Relaxed structures: TeO3

Films of TeO3 with (10-10) faces were cut to different thicknesses. Each has the bulk's composition, and bare surfaces. The in-plane lattice was held at the bulk's, and all atoms relaxed.

The (10-10) surface of TeO3 (R-3c), 4.3 Å film, relaxed in HSE06 (doubtful: the cells may differ in a second way, such as a distortion that only some of them made, so their differences needn't come from the stated change):
24
Lattice="4.9582 0 0 0 13.007 0 0 0 16.0897" pbc="T T F"
O 3.313 4.81 5.503
O 1.646 11.314 5.503
O 3.634 2.176 6.696
O 1.324 8.679 6.696
O 1.156 3.194 6.855
O 3.802 9.698 6.855
Te 2.839 4.019 6.992
Te 2.119 10.523 6.992
O 0.904 0.513 7.591
O 4.054 7.016 7.591
Te 0 2.168 8.045
O 2.015 5.42 8.045
Te 0 8.671 8.045
O 2.943 11.923 8.045
O 4.054 3.823 8.499
O 0.904 10.327 8.499
Te 2.119 0.316 9.098
Te 2.839 6.82 9.098
O 3.802 1.142 9.235
O 1.156 7.645 9.235
O 1.324 2.16 9.393
O 3.634 8.663 9.393
O 3.313 6.029 10.586
O 1.646 12.532 10.586

The (10-10) surface of TeO3 (R-3c), 4.3 Å film, relaxed in PBEsol (doubtful: the cells may differ in a second way, such as a distortion that only some of them made, so their differences needn't come from the stated change):
24
Lattice="4.9653 0 0 0 13.1291 0 0 0 16.0897" pbc="T T F"
O 3.324 4.831 5.5
O 1.641 11.396 5.5
O 3.581 2.157 6.719
O 1.385 8.721 6.719
O 1.097 3.246 6.785
O 3.868 9.81 6.785
Te 2.82 4.048 7.001
Te 2.145 10.613 7.001
O 0.919 0.514 7.553
O 4.046 7.078 7.553
Te 0 2.188 8.045
O 1.955 5.47 8.045
Te 0 8.753 8.045
O 3.01 12.035 8.045
O 4.046 3.863 8.536
O 0.919 10.427 8.536
Te 2.145 0.328 9.089
Te 2.82 6.892 9.089
O 3.868 1.131 9.305
O 1.097 7.695 9.305
O 1.385 2.22 9.371
O 3.581 8.784 9.371
O 3.324 6.11 10.59
O 1.641 12.674 10.59

The (10-10) surface of TeO3 (R-3c), 4.3 Å film, relaxed in r2SCAN (doubtful: the cells may differ in a second way, such as a distortion that only some of them made, so their differences needn't come from the stated change):
24
Lattice="4.9446 0 0 0 13.0788 0 0 0 16.0897" pbc="T T F"
O 3.313 4.824 5.506
O 1.631 11.364 5.506
O 3.581 2.163 6.719
O 1.364 8.702 6.719
O 1.112 3.227 6.813
O 3.833 9.767 6.813
Te 2.814 4.039 6.998
Te 2.131 10.579 6.998
O 0.911 0.515 7.569
O 4.034 7.054 7.569
Te 0 2.18 8.045
O 1.966 5.45 8.045
Te 0 8.719 8.045
O 2.979 11.989 8.045
O 4.034 3.845 8.521
O 0.911 10.384 8.521
Te 2.131 0.32 9.092
Te 2.814 6.86 9.092
O 3.833 1.132 9.277
O 1.112 7.672 9.277
O 1.364 2.197 9.371
O 3.581 8.736 9.371
O 3.313 6.075 10.583
O 1.631 12.614 10.583

The (10-10) surface of TeO3 (R-3c), 4.3 Å film, relaxed in r2SCAN+D4 (doubtful: the cells may differ in a second way, such as a distortion that only some of them made, so their differences needn't come from the stated change):
24
Lattice="4.9164 0 0 0 13.067 0 0 0 16.0897" pbc="T T F"
O 3.305 4.825 5.513
O 1.612 11.358 5.513
O 3.546 2.156 6.728
O 1.37 8.69 6.728
O 1.094 3.228 6.804
O 3.823 9.762 6.804
Te 2.793 4.039 6.999
Te 2.123 10.573 6.999
O 0.908 0.513 7.566
O 4.008 7.047 7.566
Te 0 2.178 8.045
O 1.94 5.445 8.045
Te 0 8.711 8.045
O 2.977 11.978 8.045
O 4.008 3.842 8.524
O 0.908 10.376 8.524
Te 2.123 0.317 9.091
Te 2.793 6.85 9.091
O 3.823 1.127 9.286
O 1.094 7.661 9.286
O 1.37 2.2 9.362
O 3.546 8.733 9.362
O 3.305 6.064 10.577
O 1.612 12.598 10.577

The (10-10) surface of TeO3 (R-3c), 5.7 Å film, relaxed in HSE06:
32
Lattice="4.9582 0 0 0 13.007 0 0 0 17.5231" pbc="T T F"
O 3.085 5.053 5.49
O 1.873 11.557 5.49
O 4.257 1.104 6.468
O 0.701 7.607 6.468
O 0.899 3.297 6.654
O 4.06 9.801 6.654
Te 2.369 4.372 6.938
Te 2.589 10.875 6.938
Te 4.906 1.962 7.863
Te 0.052 8.466 7.863
O 3.451 3.316 7.982
O 1.508 9.82 7.982
O 1.573 0.99 8.118
O 3.385 7.494 8.118
O 1.728 5.522 8.244
O 3.23 12.025 8.244
O 0.751 3.15 9.279
O 4.208 9.653 9.279
O 4.052 1.178 9.406
O 0.906 7.681 9.406
O 3.987 5.355 9.541
O 0.971 11.858 9.541
Te 2.427 0.205 9.66
Te 2.531 6.709 9.66
Te 0.11 4.3 10.585
Te 4.848 10.803 10.585
O 1.58 5.374 10.869
O 3.378 11.878 10.869
O 1.778 1.064 11.055
O 3.18 7.568 11.055
O 4.352 3.618 12.033
O 0.606 10.122 12.033

The (10-10) surface of TeO3 (R-3c), 5.7 Å film, relaxed in PBEsol:
32
Lattice="4.9653 0 0 0 13.1291 0 0 0 17.5231" pbc="T T F"
O 3.161 5.061 5.526
O 1.804 11.625 5.526
O 4.24 1.141 6.439
O 0.725 7.705 6.439
O 0.875 3.327 6.608
O 4.09 9.892 6.608
Te 2.378 4.392 6.966
Te 2.587 10.957 6.966
Te 4.913 1.975 7.86
Te 0.053 8.539 7.86
O 1.613 1.002 8.063
O 3.418 3.312 8.084
O 3.352 7.566 8.063
O 1.548 9.877 8.084
O 1.667 5.593 8.236
O 3.299 12.157 8.236
O 0.816 3.16 9.287
O 4.149 9.725 9.287
O 4.03 5.44 9.439
O 0.935 12.005 9.439
O 4.096 1.187 9.46
O 0.87 7.751 9.46
Te 2.43 0.213 9.663
Te 2.535 6.778 9.663
Te 0.105 4.36 10.557
Te 4.861 10.925 10.557
O 1.608 5.425 10.915
O 3.358 11.99 10.915
O 1.758 1.047 11.084
O 3.208 7.612 11.084
O 4.287 3.692 11.997
O 0.679 10.256 11.997

The (10-10) surface of TeO3 (R-3c), 5.7 Å film, relaxed in r2SCAN:
32
Lattice="4.9446 0 0 0 13.0788 0 0 0 17.5231" pbc="T T F"
O 3.13 5.075 5.518
O 1.815 11.615 5.518
O 4.223 1.12 6.458
O 0.722 7.66 6.458
O 0.881 3.319 6.629
O 4.064 9.858 6.629
Te 2.365 4.393 6.951
Te 2.58 10.932 6.951
Te 4.89 1.971 7.861
Te 0.054 8.51 7.861
O 3.416 3.316 8.032
O 1.528 9.855 8.032
O 1.587 0.996 8.089
O 3.358 7.535 8.089
O 1.688 5.559 8.245
O 3.256 12.099 8.245
O 0.784 3.16 9.278
O 4.16 9.699 9.278
O 4.059 1.184 9.434
O 0.885 7.724 9.434
O 4.001 5.404 9.491
O 0.944 11.943 9.491
Te 2.418 0.209 9.662
Te 2.527 6.749 9.662
Te 0.108 4.326 10.572
Te 4.837 10.866 10.572
O 1.591 5.4 10.894
O 3.353 11.94 10.894
O 1.751 1.059 11.065
O 3.194 7.599 11.065
O 4.287 3.644 12.005
O 0.657 10.183 12.005

The (10-10) surface of TeO3 (R-3c), 5.7 Å film, relaxed in r2SCAN+D4:
32
Lattice="4.9164 0 0 0 13.067 0 0 0 17.5231" pbc="T T F"
O 3.133 5.089 5.54
O 1.783 11.623 5.54
O 4.191 1.117 6.459
O 0.725 7.65 6.459
O 0.877 3.317 6.624
O 4.04 9.85 6.624
Te 2.353 4.397 6.96
Te 2.564 10.931 6.96
Te 4.865 1.967 7.857
Te 0.052 8.501 7.857
O 3.396 3.312 8.04
O 1.52 9.845 8.04
O 1.586 0.991 8.085
O 3.331 7.524 8.085
O 1.665 5.556 8.252
O 3.252 12.089 8.252
O 0.794 3.156 9.271
O 4.123 9.689 9.271
O 4.044 1.187 9.438
O 0.873 7.72 9.438
O 3.979 5.4 9.484
O 0.938 11.933 9.484
Te 2.406 0.21 9.666
Te 2.51 6.744 9.666
Te 0.106 4.314 10.564
Te 4.811 10.847 10.564
O 1.582 5.395 10.899
O 3.335 11.928 10.899
O 1.733 1.061 11.065
O 3.183 7.594 11.065
O 4.241 3.622 11.983
O 0.675 10.156 11.983

The (10-10) surface of TeO3 (R-3c), 7.2 Å film, relaxed in HSE06:
40
Lattice="4.9582 0 0 0 13.007 0 0 0 18.9565" pbc="T T F"
O 3.147 4.779 5.298
O 1.811 11.282 5.298
O 4.28 1.209 6.65
O 0.866 3.292 6.704
O 0.678 7.713 6.65
O 4.093 9.795 6.704
Te 2.416 4.248 6.802
Te 2.542 10.752 6.802
O 1.794 5.57 7.935
O 3.164 12.074 7.935
Te 4.899 2.075 8.059
O 3.415 3.382 8.06
Te 0.059 8.578 8.059
O 1.543 9.885 8.06
O 1.624 1.172 8.271
O 3.334 7.675 8.271
Te 2.479 0 9.478
O 4.044 1.048 9.466
O 0.616 3.252 9.478
O 4.044 5.455 9.491
Te 2.479 6.503 9.478
O 0.914 7.552 9.466
O 4.343 9.755 9.478
O 0.914 11.959 9.491
O 1.624 5.332 10.686
O 3.334 11.835 10.686
O 3.415 3.122 10.896
Te 4.899 4.429 10.897
O 1.543 9.625 10.896
Te 0.059 10.932 10.897
O 1.794 0.933 11.021
O 3.164 7.437 11.021
Te 2.416 2.255 12.155
Te 2.542 8.759 12.155
O 0.866 3.212 12.253
O 4.28 5.294 12.307
O 4.093 9.715 12.253
O 0.678 11.798 12.307
O 3.147 1.725 13.659
O 1.811 8.228 13.659

The (10-10) surface of TeO3 (R-3c), 7.2 Å film, relaxed in PBEsol:
40
Lattice="4.9653 0 0 0 13.1291 0 0 0 18.9565" pbc="T T F"
O 3.22 4.826 5.323
O 1.746 11.39 5.323
O 4.23 1.271 6.619
O 0.858 3.289 6.638
O 0.735 7.835 6.619
O 4.108 9.854 6.638
Te 2.427 4.273 6.808
Te 2.538 10.838 6.808
O 1.732 5.621 7.932
O 3.233 12.185 7.932
Te 4.902 2.097 8.055
O 3.406 3.426 8.14
Te 0.064 8.662 8.055
O 1.56 9.99 8.14
O 1.644 1.163 8.2
O 3.321 7.728 8.2
Te 2.483 0 9.478
O 4.084 1.044 9.497
O 0.682 3.282 9.478
O 4.084 5.521 9.459
Te 2.483 6.565 9.478
O 0.882 7.608 9.497
O 4.284 9.847 9.478
O 0.882 12.085 9.459
O 3.406 3.139 10.816
O 1.644 5.401 10.757
O 1.56 9.703 10.816
O 3.321 11.966 10.757
Te 4.902 4.467 10.901
Te 0.064 11.032 10.901
O 1.732 0.944 11.025
O 3.233 7.509 11.025
Te 2.427 2.292 12.149
Te 2.538 8.856 12.149
O 0.858 3.275 12.318
O 4.23 5.294 12.337
O 4.108 9.84 12.318
O 0.735 11.858 12.337
O 3.22 1.739 13.634
O 1.746 8.304 13.634

The (10-10) surface of TeO3 (R-3c), 7.2 Å film, relaxed in r2SCAN:
40
Lattice="4.9446 0 0 0 13.0788 0 0 0 18.9565" pbc="T T F"
O 3.188 4.83 5.33
O 1.756 11.37 5.33
O 4.231 1.238 6.642
O 0.714 7.777 6.642
O 0.855 3.298 6.673
O 4.089 9.837 6.673
Te 2.413 4.271 6.811
Te 2.531 10.81 6.811
O 1.744 5.589 7.951
O 3.201 12.128 7.951
Te 4.884 2.087 8.058
O 3.39 3.399 8.105
Te 0.061 8.627 8.058
O 1.554 9.938 8.105
O 1.628 1.16 8.229
O 3.316 7.7 8.229
Te 2.472 0 9.478
O 4.051 1.05 9.485
O 0.653 3.27 9.478
O 4.051 5.489 9.472
Te 2.472 6.539 9.478
O 0.894 7.59 9.485
O 4.292 9.809 9.478
O 0.894 12.029 9.472
O 1.628 5.379 10.728
O 3.316 11.918 10.728
O 3.39 3.141 10.851
Te 4.884 4.452 10.898
O 1.554 9.68 10.851
Te 0.061 10.991 10.898
O 1.744 0.951 11.006
O 3.201 7.49 11.006
Te 2.413 2.269 12.145
Te 2.531 8.808 12.145
O 0.855 3.241 12.284
O 4.231 5.301 12.315
O 4.089 9.781 12.284
O 0.714 11.841 12.315
O 3.188 1.709 13.627
O 1.756 8.248 13.627

The (10-10) surface of TeO3 (R-3c), 7.2 Å film, relaxed in r2SCAN+D4:
40
Lattice="4.9164 0 0 0 13.067 0 0 0 18.9565" pbc="T T F"
O 3.192 4.848 5.353
O 1.725 11.381 5.353
O 4.193 1.241 6.648
O 0.724 7.775 6.648
O 0.847 3.296 6.671
O 4.07 9.83 6.671
Te 2.4 4.273 6.82
Te 2.516 10.807 6.82
O 1.718 5.581 7.961
O 3.199 12.114 7.961
Te 4.856 2.087 8.061
O 3.365 3.396 8.118
Te 0.061 8.621 8.061
O 1.552 9.929 8.118
O 1.622 1.155 8.221
O 3.294 7.688 8.221
Te 2.458 0 9.478
O 4.034 1.051 9.492
O 0.659 3.267 9.478
O 4.034 5.483 9.465
Te 2.458 6.534 9.478
O 0.883 7.584 9.492
O 4.258 9.8 9.478
O 0.883 12.016 9.465
O 1.622 5.379 10.735
O 3.294 11.912 10.735
O 3.365 3.138 10.839
O 1.552 9.671 10.839
Te 4.856 4.446 10.895
Te 0.061 10.98 10.895
O 1.718 0.953 10.995
O 3.199 7.486 10.995
Te 2.4 2.26 12.137
Te 2.516 8.794 12.137
O 0.847 3.237 12.285
O 4.193 5.292 12.309
O 4.07 9.771 12.285
O 0.724 11.826 12.309
O 3.192 1.686 13.603
O 1.725 8.219 13.603
